Pb4IBr7 (Cm)

This crystal was modelled from CaBr2 (Pnnm) by replacing 12.5% of the Br by I in an ordered pattern, then replacing Ca by Pb.

VASP relaxed the cell in r2SCAN, with PBE PAW potentials (Br, I, Pb_d), a 450 eV cutoff, Gaussian smearing of 0.02 eV. That geometry also served for the hybrid PBE0 (VASP). A copy was also relaxed with PBEsol (GPAW).

Computing times, on virtual CPUs of a shared server
Method | k-points | One run
r2SCAN (VASP) | 4×4×4 | not given
r2SCAN (GPAW) | 4×4×4 | 10 min on 8 CPUs
PBEsol (GPAW) | 4×4×4 | 2.5 min on 6 CPUs
PBE0 (VASP) | 2×2×2 | not given
One run is the wall time to compute the 12-atom cell from scratch, at fixed geometry with those k-points, plus any analysis of its bands, orbitals and charges, which differs between methods.

The PBE0 k-mesh misses a band edge, which was reached by a step of 0.29 eV along the r2SCAN bands. Spin-orbit coupling is left out of the properties listed below, though the crystal holds I and Pb. The formation energy's elemental references include the Br2 molecule and the I2 molecule.

Method | Band gap (eV) | Formation energy (eV/atom) | Volume per atom (Å³) | Harmonic-mean hole mass (m_e)
r2SCAN | 2.89 | −1.138 | 38.27 | 1.04
PBE0 | 3.95 | n/a | n/a | n/a
PBEsol | 2.29 | −0.989 | 36.82 | 0.96

In r2SCAN the gap is indirect; the valence edge is mainly Br p and Pb s; the conduction edge is mainly Pb p. Local-orbital AM05 in the program SIESTA disagrees on the harmonic-mean hole mass, giving 1.37 m_e.

At 0 K, the machine-learned potential PET-OMAD-S finds no imaginary vibration at the zone centre.

The crystal is monoclinic, Cm (No. 8), with a = 13.879 Å, b = 9.113 Å, c = 9.930 Å, β = 133.0°. Its sites are Pb 2a (0.9867, 0, 0.979), 2a (0.5049, 0, 0.008), 4b (0.0050, 0.244, 0.502); I 2a (0.2934, 0, 0.351); Br 2a (0.8047, 0, 0.349), 2a (0.6933, 0, 0.639), 2a (0.2099, 0, 0.678), 4b (0.4520, 0.254, 0.150), 4b (0.0466, 0.254, 0.846).